Relaxed structures: Pt3TaTeSe7

One point defect at a time was put into a sheet of Pt3TaTeSe7: Te-on-Pt antisite (next to 4 Se and 2 Te); Ta-on-Pt antisite (next to 6 Se). The perfect cell has 36 atoms. Its lattice was held, and the atoms relaxed.

A sheet of Pt3TaTeSe7, relaxed in r2SCAN:
36
Lattice="12.5609 0 0 0 11.0832 0 0 0 16.4399" pbc="T T F"
Se 8.307 0 6.445
Se 8.307 3.694 6.445
Se 8.307 7.389 6.445
Te 11.383 1.847 6.609
Te 11.383 5.542 6.609
Te 11.383 9.236 6.609
Se 2.143 0 6.832
Se 2.143 3.694 6.832
Se 2.143 7.389 6.832
Se 5.323 1.847 6.851
Se 5.323 5.542 6.851
Se 5.323 9.236 6.851
Pt 12.538 0 8.086
Pt 9.158 1.847 8.08
Pt 12.538 3.694 8.086
Pt 9.158 5.542 8.08
Pt 12.538 7.389 8.086
Pt 9.158 9.236 8.08
Ta 6.622 0 8.236
Pt 3.188 1.847 8.172
Ta 6.622 3.694 8.236
Pt 3.188 5.542 8.172
Ta 6.622 7.389 8.236
Pt 3.188 9.236 8.172
Se 10.38 0 9.374
Se 10.38 3.694 9.374
Se 10.38 7.389 9.374
Se 4.234 0 9.508
Se 1.017 1.847 9.468
Se 4.234 3.694 9.508
Se 1.017 5.542 9.468
Se 4.234 7.389 9.508
Se 1.017 9.236 9.468
Se 7.352 1.847 9.906
Se 7.352 5.542 9.906
Se 7.352 9.236 9.906

A sheet of Pt3TaTeSe7, relaxed in PBEsol:
36
Lattice="12.4208 0 0 0 11.0004 0 0 0 16.4399" pbc="T T F"
Se 8.216 0 6.416
Se 8.216 3.667 6.416
Se 8.216 7.334 6.416
Te 11.216 1.833 6.611
Te 11.216 5.5 6.611
Te 11.216 9.167 6.611
Se 2.12 0 6.837
Se 2.12 3.667 6.837
Se 2.12 7.334 6.837
Se 5.306 1.833 6.868
Se 5.306 5.5 6.868
Se 5.306 9.167 6.868
Pt 12.384 0 8.079
Pt 8.996 1.833 8.086
Pt 12.384 3.667 8.079
Pt 8.996 5.5 8.086
Pt 12.384 7.334 8.079
Pt 8.996 9.167 8.086
Pt 3.173 1.833 8.161
Pt 3.173 5.5 8.161
Pt 3.173 9.167 8.161
Ta 6.599 0 8.266
Ta 6.599 3.667 8.266
Ta 6.599 7.334 8.266
Se 10.233 0 9.357
Se 1.005 1.833 9.443
Se 10.233 3.667 9.357
Se 1.005 5.5 9.443
Se 10.233 7.334 9.357
Se 1.005 9.167 9.443
Se 4.218 0 9.487
Se 4.218 3.667 9.487
Se 4.218 7.334 9.487
Se 7.27 1.833 9.956
Se 7.27 5.5 9.956
Se 7.27 9.167 9.956

A neutral Te-on-Pt antisite (next to 4 Se and 2 Te) in a sheet of Pt3TaTeSe7, 36-atom cell, relaxed in r2SCAN:
36
Lattice="12.5609 0 0 0 11.0832 0 0 0 16.4399" pbc="T T F"
Se 8.17 0 6.264
Te 11.291 1.945 6.52
Se 8.342 3.672 6.457
Se 8.342 7.411 6.457
Te 11.291 9.139 6.52
Te 11.439 5.542 6.572
Se 2.249 0 6.762
Se 5.301 1.851 6.816
Se 2.152 3.689 6.819
Se 5.35 5.542 6.817
Se 2.152 7.394 6.819
Se 5.301 9.232 6.816
Pt 9.192 5.542 8.015
Ta 6.627 0 8.139
Pt 9.066 1.835 8.081
Pt 12.56 3.731 8.097
Pt 3.213 5.542 8.146
Pt 12.56 7.352 8.097
Pt 9.066 9.248 8.081
Pt 3.211 1.867 8.182
Ta 6.63 3.691 8.232
Ta 6.63 7.392 8.232
Pt 3.211 9.217 8.182
Te 12.527 0 8.286
Se 10.446 3.917 9.422
Se 10.446 7.166 9.422
Se 4.257 0 9.497
Se 10.025 0 9.521
Se 4.258 3.707 9.497
Se 1.077 5.542 9.462
Se 4.258 7.376 9.497
Se 1.157 2.082 9.669
Se 1.157 9.002 9.669
Se 7.301 1.844 9.88
Se 7.382 5.542 9.872
Se 7.301 9.239 9.88

A neutral Te-on-Pt antisite (next to 4 Se and 2 Te) in a sheet of Pt3TaTeSe7, 36-atom cell, relaxed in PBEsol:
36
Lattice="12.4208 0 0 0 11.0004 0 0 0 16.4399" pbc="T T F"
Se 8.206 0 6.383
Se 8.221 3.65 6.4
Se 8.221 7.351 6.4
Te 11.138 1.94 6.457
Te 11.138 9.061 6.457
Te 11.244 5.5 6.599
Se 2.242 0 6.75
Se 2.131 3.667 6.828
Se 5.303 5.5 6.849
Se 2.131 7.333 6.828
Se 5.298 1.831 6.851
Se 5.298 9.169 6.851
Pt 9.003 5.5 8.048
Pt 8.969 1.825 8.085
Pt 12.396 3.676 8.073
Pt 12.396 7.325 8.073
Pt 8.969 9.176 8.085
Ta 6.598 0 8.237
Pt 3.191 1.846 8.172
Ta 6.602 3.681 8.249
Pt 3.176 5.5 8.157
Ta 6.602 7.32 8.249
Pt 3.191 9.154 8.172
Te 12.369 0 8.252
Se 10.237 3.691 9.329
Se 10.237 7.31 9.329
Se 1.012 5.5 9.441
Se 4.234 0 9.489
Se 4.228 3.673 9.486
Se 4.228 7.327 9.486
Se 9.948 0 9.581
Se 1.133 2.038 9.62
Se 1.133 8.963 9.62
Se 7.247 1.843 9.938
Se 7.289 5.5 9.94
Se 7.247 9.157 9.938

A neutral Ta-on-Pt antisite (next to 6 Se) in a sheet of Pt3TaTeSe7, 36-atom cell, relaxed in r2SCAN:
36
Lattice="12.5609 0 0 0 11.0832 0 0 0 16.4399" pbc="T T F"
Se 5.334 1.868 6.326
Se 8.405 7.391 6.51
Te 11.482 1.838 6.604
Te 11.457 5.544 6.577
Te 11.47 9.246 6.596
Se 5.315 5.63 6.733
Se 5.309 9.155 6.732
Se 8.197 0.008 6.804
Se 2.168 3.697 6.78
Se 8.2 3.691 6.803
Se 2.198 11.081 6.846
Se 2.288 7.365 6.887
Pt 0.041 0.002 8.109
Ta 5.826 0.175 8.135
Pt 9.308 1.848 8.103
Pt 0.026 3.7 8.08
Pt 9.267 5.571 8.082
Pt 0.076 7.386 8.062
Pt 9.265 9.213 8.083
Ta 5.844 3.552 8.165
Pt 3.268 5.491 8.214
Pt 3.262 9.241 8.216
Ta 3.48 1.93 8.277
Ta 6.712 7.385 8.323
Se 10.405 3.734 9.356
Se 10.482 7.392 9.367
Se 10.401 11.048 9.364
Se 1.024 1.87 9.508
Se 1.092 5.538 9.468
Se 4.302 7.366 9.541
Se 1.096 9.221 9.48
Se 7.232 1.843 9.573
Se 7.287 5.423 9.724
Se 7.264 9.37 9.705
Se 4.032 11.038 9.903
Se 4.072 3.761 9.985

A neutral Ta-on-Pt antisite (next to 6 Se) in a sheet of Pt3TaTeSe7, 36-atom cell, relaxed in PBEsol (doubtful: a reported test of magnetic order or of stability may not show what is said of it):
36
Lattice="12.4208 0 0 0 11.0004 0 0 0 16.4399" pbc="T T F"
Se 5.256 1.897 6.33
Se 8.347 7.332 6.47
Te 11.338 1.804 6.617
Te 11.324 5.513 6.571
Te 11.343 9.18 6.621
Se 2.13 3.665 6.739
Se 5.292 5.612 6.712
Se 5.277 9.06 6.705
Se 8.055 0.012 6.823
Se 8.078 3.659 6.819
Se 2.202 0.013 6.906
Se 2.315 7.282 6.916
Pt 0.045 -0.001 8.142
Ta 5.696 0.164 8.105
Pt 9.175 1.828 8.113
Pt 0.017 3.675 8.066
Pt 9.142 5.54 8.075
Pt 0.1 7.325 8.063
Pt 9.125 9.133 8.078
Ta 5.772 3.565 8.181
Pt 3.288 5.383 8.222
Pt 3.278 9.173 8.231
Ta 3.41 2.003 8.28
Ta 6.685 7.31 8.301
Se 10.279 3.708 9.342
Se 1.103 5.475 9.448
Se 10.37 7.34 9.352
Se 10.26 10.956 9.362
Se 1.008 1.88 9.514
Se 4.305 7.275 9.521
Se 1.115 9.142 9.481
Se 7.114 1.813 9.563
Se 7.212 5.354 9.729
Se 7.135 9.336 9.67
Se 3.947 10.991 9.9
Se 4.044 3.726 10.054
